Relaxed structures: La9ScSn2

One point defect at a time was put into La9ScSn2: La vacancy (site 1 of 4); La interstitial; H interstitial. The perfect cell has 24 atoms. Its lattice was held, and the atoms relaxed.

La9ScSn2 (P4/mmm), relaxed in PBEsol:
{"group": "P4/mmm", "cell": {"a": 4.96, "c": 14.985}, "sites": [["La", "1a", 0, 0, 0], ["La", "2e", 0, 0.5, 0.5], ["La", "2g", 0, 0, 0.3336], ["La", "4i", 0, 0.5, 0.1693], ["Sc", "1c", 0.5, 0.5, 0], ["Sn", "2h", 0.5, 0.5, 0.3358]]}

A neutral La vacancy (site 1 of 4) in La9ScSn2 (P4/mmm), 24-atom cell, relaxed in PBEsol:
23
Lattice="-4.9604 4.9604 0 -4.9604 -4.9604 0 4.9604 0 14.9853" pbc="T T T"
Sc -2.801 2.779 -0.001
La -5.023 -2.952 2.133
La -2.776 -0.028 2.501
La -4.996 2.793 2.512
La -7.18 -0.006 2.595
La -4.97 -0.027 4.927
Sn -2.498 -2.495 4.961
La -0.002 -0.032 4.955
Sn -2.474 2.439 4.95
La -7.418 -0.011 7.462
La -2.482 -0.015 7.463
La 0.003 2.449 7.519
La -4.954 2.474 7.519
Sn -2.447 -2.492 10.031
La -4.937 -0.005 10.024
Sn -2.476 2.49 10.021
La 0.018 0.003 10.056
La -0.003 2.217 12.379
La 0.02 -2.192 12.484
La -2.806 0.034 12.485
La 2.934 0.062 12.825
La 0.012 -0.022 14.977
Sc -2.346 2.373 14.983

A neutral La interstitial in La9ScSn2 (P4/mmm), 24-atom cell, relaxed in PBEsol (doubtful: the result may have an error that comes from the set-up or the analysis):
25
Lattice="-4.9604 4.9604 0 -4.9604 -4.9604 0 4.9604 0 14.9853" pbc="T T T"
Sc -7.5 -2.159 0.041
Sc -7.5 2.19 0.041
La -9.626 0.015 0.081
La -5.363 0.015 0.084
La -2.531 0.015 0.382
La -5.02 -2.468 2.661
La -5.02 2.498 2.661
La -7.497 0.015 2.867
La -2.545 0.015 3.152
Sn -2.54 -2.499 5.238
Sn -2.54 2.529 5.238
La -5.048 0.015 5.253
La -0.034 0.015 5.252
La -0.06 -2.468 7.646
La -2.537 0.015 7.607
La -0.06 2.498 7.646
La 2.418 0.015 7.665
Sn -2.54 -2.45 10.041
La -5.041 0.015 10.048
La -0.037 0.015 10.048
Sn -2.54 2.48 10.041
La 2.413 0.015 12.234
La -2.528 0.015 12.373
La -0.06 -2.471 12.544
La -0.06 2.501 12.544

A neutral La interstitial in La9ScSn2 (P4/mmm), 24-atom cell, relaxed in r2SCAN (doubtful: the result may have an error that comes from the set-up or the analysis):
25
Lattice="-5.0674 5.0674 0 -5.0674 -5.0674 0 5.0674 0 15.3459" pbc="T T T"
Sc -7.661 -2.204 0.043
Sc -7.661 2.235 0.043
La -9.821 0.015 0.085
La -5.49 0.015 0.089
La -2.584 0.015 0.425
La -5.129 -2.516 2.719
La -5.129 2.547 2.719
La -7.668 0.015 2.964
La -2.595 0.015 3.223
Sn -2.596 -2.54 5.369
La -5.168 0.015 5.405
La -0.026 0.015 5.403
Sn -2.596 2.571 5.369
La -0.061 -2.535 7.83
La -2.58 0.015 7.786
La 2.456 0.015 7.841
La -0.061 2.565 7.83
Sn -2.594 -2.506 10.276
La -5.162 0.015 10.258
La -0.022 0.015 10.262
Sn -2.594 2.537 10.276
La 2.458 0.015 12.499
La -2.575 0.015 12.672
La -0.062 -2.531 12.847
La -0.062 2.562 12.847

A neutral H interstitial in La9ScSn2 (P4/mmm), 24-atom cell, relaxed in PBEsol:
{"group": "I4mm", "cell": {"a": 7.015, "c": 29.971}, "sites": [["H", "2a", 0, 0, 0.0679], ["La", "4b", 0, 0.5, 0.168], ["La", "4b", 0, 0.5, 0.3341], ["La", "4b", 0, 0.5, 0.4987], ["La", "8c", 0.2454, 0.2454, 0.0856], ["La", "8c", 0.2478, 0.2478, 0.7511], ["La", "8c", 0.2497, 0.2497, 0.416], ["Sc", "2a", 0, 0, 0.5008], ["Sc", "2a", 0, 0, 0], ["Sn", "2a", 0, 0, 0.171], ["Sn", "2a", 0, 0, 0.3323], ["Sn", "2a", 0, 0, 0.6671], ["Sn", "2a", 0, 0, 0.833]]}

A neutral H interstitial in La9ScSn2 (P4/mmm), 24-atom cell, relaxed in r2SCAN:
{"group": "I4mm", "cell": {"a": 7.166, "c": 30.692}, "sites": [["H", "2a", 0, 0, 0.0668], ["La", "4b", 0, 0.5, 0.1687], ["La", "4b", 0, 0.5, 0.334], ["La", "4b", 0, 0.5, 0.4964], ["La", "8c", 0.2445, 0.2445, 0.0862], ["La", "8c", 0.2479, 0.2479, 0.7513], ["La", "8c", 0.2496, 0.2496, 0.4159], ["Sc", "2a", 0, 0, 0.0004], ["Sc", "2a", 0, 0, 0.5007], ["Sn", "2a", 0, 0, 0.1717], ["Sn", "2a", 0, 0, 0.3322], ["Sn", "2a", 0, 0, 0.6674], ["Sn", "2a", 0, 0, 0.8325]]}
